Relaxed structures: AlVO4

In AlVO4, every V atom was replaced by Nb or Ta. Each began in the structure of AlVO4, and the atoms and the lattice relaxed within its symmetry.

AlVO4 (Cmcm), relaxed in PBEsol (GPAW):
{"group": "Cmcm", "cell": {"a": 5.508, "b": 8.086, "c": 5.844}, "sites": [["Al", "4a", 0, 0, 0], ["O", "8f", 0, 0.2344, 0.5259], ["O", "8g", 0.2287, 0.019, 0.25], ["V", "4c", 0, 0.3581, 0.75]]}

AlVO4 (Cmcm), relaxed in BLYP (SIESTA):
{"group": "Cmcm", "cell": {"a": 5.593, "b": 8.258, "c": 6.0}, "sites": [["Al", "4a", 0, 0, 0], ["O", "8f", 0, 0.2321, 0.5286], ["O", "8g", 0.2293, 0.0213, 0.25], ["V", "4c", 0, 0.3558, 0.75]]}

AlNbO4 (Cmcm), relaxed in PBEsol (GPAW):
{"group": "Cmcm", "cell": {"a": 5.656, "b": 8.52, "c": 5.857}, "sites": [["Al", "4a", 0, 0, 0], ["Nb", "4c", 0, 0.3513, 0.75], ["O", "8f", 0, 0.2211, 0.5139], ["O", "8g", 0.2268, 0.0151, 0.25]]}

AlNbO4 (Cmcm), relaxed in BLYP (SIESTA):
{"group": "Cmcm", "cell": {"a": 5.776, "b": 8.713, "c": 6.047}, "sites": [["Al", "4a", 0, 0, 0], ["Nb", "4c", 0, 0.3499, 0.75], ["O", "8f", 0, 0.218, 0.5173], ["O", "8g", 0.2261, 0.0176, 0.25]]}

AlTaO4 (Cmcm), relaxed in r2SCAN (VASP):
{"group": "Cmcm", "cell": {"a": 5.651, "b": 8.537, "c": 5.871}, "sites": [["Al", "4a", 0, 0, 0], ["O", "8f", 0, 0.2174, 0.5115], ["O", "8g", 0.227, 0.0149, 0.25], ["Ta", "4c", 0, 0.3506, 0.75]]}

AlTaO4 (Cmcm), relaxed in PBEsol (GPAW):
{"group": "Cmcm", "cell": {"a": 5.667, "b": 8.521, "c": 5.9}, "sites": [["Al", "4a", 0, 0, 0], ["O", "8f", 0, 0.2193, 0.5113], ["O", "8g", 0.2274, 0.0149, 0.25], ["Ta", "4c", 0, 0.3514, 0.75]]}

AlTaO4 (Cmcm), relaxed in BLYP (SIESTA):
{"group": "Cmcm", "cell": {"a": 5.77, "b": 8.671, "c": 6.094}, "sites": [["Al", "4a", 0, 0, 0], ["O", "8f", 0, 0.2172, 0.5175], ["O", "8g", 0.2277, 0.0188, 0.25], ["Ta", "4c", 0, 0.3492, 0.75]]}

AlNbO4 (Cmcm), held on the lattice of AlVO4, relaxed in r2SCAN (VASP):
{"group": "Cmcm", "cell": {"a": 5.498, "b": 8.069, "c": 5.825}, "sites": [["Al", "4a", 0, 0, 0], ["Nb", "4c", 0, 0.3542, 0.75], ["O", "8f", 0, 0.2273, 0.002], ["O", "8g", 0.2264, 0.003, 0.25]]}

AlNbO4 (Cmcm), held on the lattice of AlVO4, relaxed in PBEsol (GPAW):
{"group": "Cmcm", "cell": {"a": 5.508, "b": 8.086, "c": 5.844}, "sites": [["Al", "4a", 0, 0, 0], ["Nb", "4c", 0, 0.3546, 0.75], ["O", "8f", 0, 0.229, 0.5011], ["O", "8g", 0.2274, 0.0044, 0.25]]}

AlNbO4 (Cmcm), held on the lattice of AlVO4, relaxed in BLYP (SIESTA):
{"group": "Cmcm", "cell": {"a": 5.593, "b": 8.259, "c": 6.001}, "sites": [["Al", "4a", 0, 0, 0], ["Nb", "4c", 0, 0.3531, 0.75], ["O", "8f", 0, 0.2261, 0.5031], ["O", "8g", 0.2266, 0.0059, 0.25]]}
